Relaxed structures: HfZrSi4C6

Biaxial strain was applied to HfZrSi4C6 in the (001) plane. Positive strain is tensile. Indices refer to the conventional cell of the ordered crystal (Cm). The atoms and the rest of the lattice relaxed, so that the only stress is the imposed one.

HfZrSi4C6 (Cm), -1% biaxial strain in the (001) plane, relaxed in HSE06 (VASP):
{"group": "Cm", "cell": {"a": 5.51, "b": 9.779, "c": 5.636, "beta": 109.96}, "sites": [["C", "2a", 0.4766, 0, 0.531], ["C", "2a", 0.4787, 0.5, 0.0341], ["C", "4b", 0.0054, 0.3159, 0.9831], ["C", "4b", 0.0076, 0.186, 0.4825], ["Hf", "2a", 0.3843, 0, 0.1318], ["Si", "4b", 0.3744, 0.3285, 0.1228], ["Si", "4b", 0.375, 0.1711, 0.6224], ["Zr", "2a", 0.3856, 0.5, 0.6314]]}

HfZrSi4C6 (Cm), -1% biaxial strain in the (001) plane, relaxed in PBEsol (VASP):
{"group": "Cm", "cell": {"a": 5.499, "b": 9.809, "c": 5.639, "beta": 109.97}, "sites": [["C", "2a", 0.0203, 0, 0.9652], ["C", "2a", 0.0224, 0.5, 0.4684], ["C", "4b", 0.4936, 0.3141, 0.518], ["C", "4b", 0.4958, 0.184, 0.0174], ["Hf", "2a", 0.1134, 0.5, 0.868], ["Si", "4b", 0.1254, 0.3291, 0.3775], ["Si", "4b", 0.1261, 0.1713, 0.8772], ["Zr", "2a", 0.1122, 0, 0.3681]]}

HfZrSi4C6 (Cm), -1% biaxial strain in the (001) plane, relaxed in r2SCAN (VASP):
{"group": "Cm", "cell": {"a": 5.522, "b": 9.792, "c": 5.644, "beta": 109.97}, "sites": [["C", "2a", 0.4753, 0, 0.5304], ["C", "2a", 0.4783, 0.5, 0.0343], ["C", "4b", 0.0058, 0.3158, 0.9835], ["C", "4b", 0.0084, 0.1865, 0.4827], ["Hf", "2a", 0.3838, 0, 0.1311], ["Si", "4b", 0.3745, 0.3286, 0.123], ["Si", "4b", 0.3751, 0.171, 0.6225], ["Zr", "2a", 0.385, 0.5, 0.6307]]}

HfZrSi4C6 (Cm), +1% biaxial strain in the (001) plane, relaxed in HSE06 (VASP):
{"group": "Cm", "cell": {"a": 5.621, "b": 9.977, "c": 5.505, "beta": 109.66}, "sites": [["C", "2a", 0.467, 0, 0.5226], ["C", "2a", 0.4699, 0.5, 0.025], ["C", "4b", 0.0145, 0.3159, 0.9935], ["C", "4b", 0.0166, 0.1862, 0.4929], ["Hf", "2a", 0.3708, 0, 0.1159], ["Si", "4b", 0.3771, 0.3282, 0.1249], ["Si", "4b", 0.3774, 0.1713, 0.6247], ["Zr", "2a", 0.3712, 0.5, 0.6144]]}

HfZrSi4C6 (Cm), +1% biaxial strain in the (001) plane, relaxed in PBEsol (VASP):
{"group": "Cm", "cell": {"a": 5.61, "b": 10.007, "c": 5.483, "beta": 109.51}, "sites": [["C", "2a", 0.0306, 0, 0.9755], ["C", "2a", 0.0336, 0.5, 0.478], ["C", "4b", 0.4832, 0.3139, 0.506], ["C", "4b", 0.4852, 0.184, 0.0053], ["Hf", "2a", 0.129, 0.5, 0.8864], ["Si", "4b", 0.1227, 0.329, 0.375], ["Si", "4b", 0.123, 0.1716, 0.8749], ["Zr", "2a", 0.1287, 0, 0.3877]]}

HfZrSi4C6 (Cm), +1% biaxial strain in the (001) plane, relaxed in r2SCAN (VASP):
{"group": "Cm", "cell": {"a": 5.633, "b": 9.99, "c": 5.52, "beta": 109.72}, "sites": [["C", "2a", 0.4666, 0, 0.5227], ["C", "2a", 0.4703, 0.5, 0.0259], ["C", "4b", 0.0142, 0.3159, 0.9933], ["C", "4b", 0.0166, 0.1866, 0.4926], ["Hf", "2a", 0.3711, 0, 0.1161], ["Si", "4b", 0.377, 0.3283, 0.1249], ["Si", "4b", 0.3773, 0.1711, 0.6246], ["Zr", "2a", 0.3716, 0.5, 0.6146]]}

HfZrSi4C6 (Cm), +2% biaxial strain in the (001) plane, relaxed in HSE06 (VASP):
{"group": "Cm", "cell": {"a": 5.677, "b": 10.076, "c": 5.454, "beta": 109.74}, "sites": [["C", "2a", 0.033, 0, 0.978], ["C", "2a", 0.036, 0.5, 0.4801], ["C", "4b", 0.4805, 0.3139, 0.5028], ["C", "4b", 0.4825, 0.184, 0.0022], ["Hf", "2a", 0.1339, 0.5, 0.8908], ["Si", "4b", 0.1218, 0.3286, 0.3747], ["Si", "4b", 0.1219, 0.172, 0.8745], ["Zr", "2a", 0.1337, 0, 0.3927]]}

HfZrSi4C6 (Cm), +2% biaxial strain in the (001) plane, relaxed in PBEsol (VASP):
{"group": "Cm", "cell": {"a": 5.666, "b": 10.106, "c": 5.423, "beta": 109.58}, "sites": [["C", "2a", 0.0339, 0, 0.9789], ["C", "2a", 0.0371, 0.5, 0.481], ["C", "4b", 0.4798, 0.3141, 0.5009], ["C", "4b", 0.4818, 0.1838, 0.0003], ["Hf", "2a", 0.1344, 0.5, 0.8942], ["Si", "4b", 0.1217, 0.3289, 0.3744], ["Si", "4b", 0.1219, 0.1716, 0.8743], ["Zr", "2a", 0.1343, 0, 0.3961]]}

HfZrSi4C6 (Cm), +2% biaxial strain in the (001) plane, relaxed in r2SCAN (VASP):
{"group": "Cm", "cell": {"a": 5.689, "b": 10.089, "c": 5.471, "beta": 109.81}, "sites": [["C", "2a", 0.0323, 0, 0.977], ["C", "2a", 0.0362, 0.5, 0.4798], ["C", "4b", 0.4806, 0.3135, 0.5034], ["C", "4b", 0.483, 0.184, 0.0026], ["Hf", "2a", 0.1334, 0.5, 0.8902], ["Si", "4b", 0.1219, 0.3288, 0.3748], ["Si", "4b", 0.122, 0.1719, 0.8746], ["Zr", "2a", 0.1331, 0, 0.3922]]}

HfZrSi4C6 (Cm), +2% biaxial strain in the (001) plane, other dimensions held, relaxed in HSE06 (VASP):
{"group": "Cm", "cell": {"a": 5.677, "b": 10.076, "c": 5.578, "beta": 110.07}, "sites": [["C", "2a", 0.0284, 0, 0.9748], ["C", "2a", 0.0313, 0.5, 0.4773], ["C", "4b", 0.4846, 0.3141, 0.5078], ["C", "4b", 0.4867, 0.1838, 0.0072], ["Hf", "2a", 0.1283, 0.5, 0.8821], ["Si", "4b", 0.1227, 0.3286, 0.3758], ["Si", "4b", 0.1229, 0.1719, 0.8754], ["Zr", "2a", 0.1278, 0, 0.3833]]}

HfZrSi4C6 (Cm), +2% biaxial strain in the (001) plane, other dimensions held, relaxed in PBEsol (VASP):
{"group": "Cm", "cell": {"a": 5.666, "b": 10.106, "c": 5.567, "beta": 109.97}, "sites": [["C", "2a", 0.0284, 0, 0.9749], ["C", "2a", 0.0315, 0.5, 0.4776], ["C", "4b", 0.4848, 0.3143, 0.5072], ["C", "4b", 0.4869, 0.1836, 0.0066], ["Hf", "2a", 0.1275, 0.5, 0.8835], ["Si", "4b", 0.1229, 0.3288, 0.3756], ["Si", "4b", 0.1231, 0.1717, 0.8753], ["Zr", "2a", 0.1272, 0, 0.3845]]}

HfZrSi4C6 (Cm), +2% biaxial strain in the (001) plane, other dimensions held, relaxed in r2SCAN (VASP):
{"group": "Cm", "cell": {"a": 5.689, "b": 10.089, "c": 5.589, "beta": 110.11}, "sites": [["C", "2a", 0.0282, 0, 0.9741], ["C", "2a", 0.0319, 0.5, 0.4774], ["C", "4b", 0.4844, 0.3138, 0.508], ["C", "4b", 0.4869, 0.1838, 0.0073], ["Hf", "2a", 0.1282, 0.5, 0.8822], ["Si", "4b", 0.1228, 0.3288, 0.3758], ["Si", "4b", 0.123, 0.1718, 0.8754], ["Zr", "2a", 0.1277, 0, 0.3835]]}
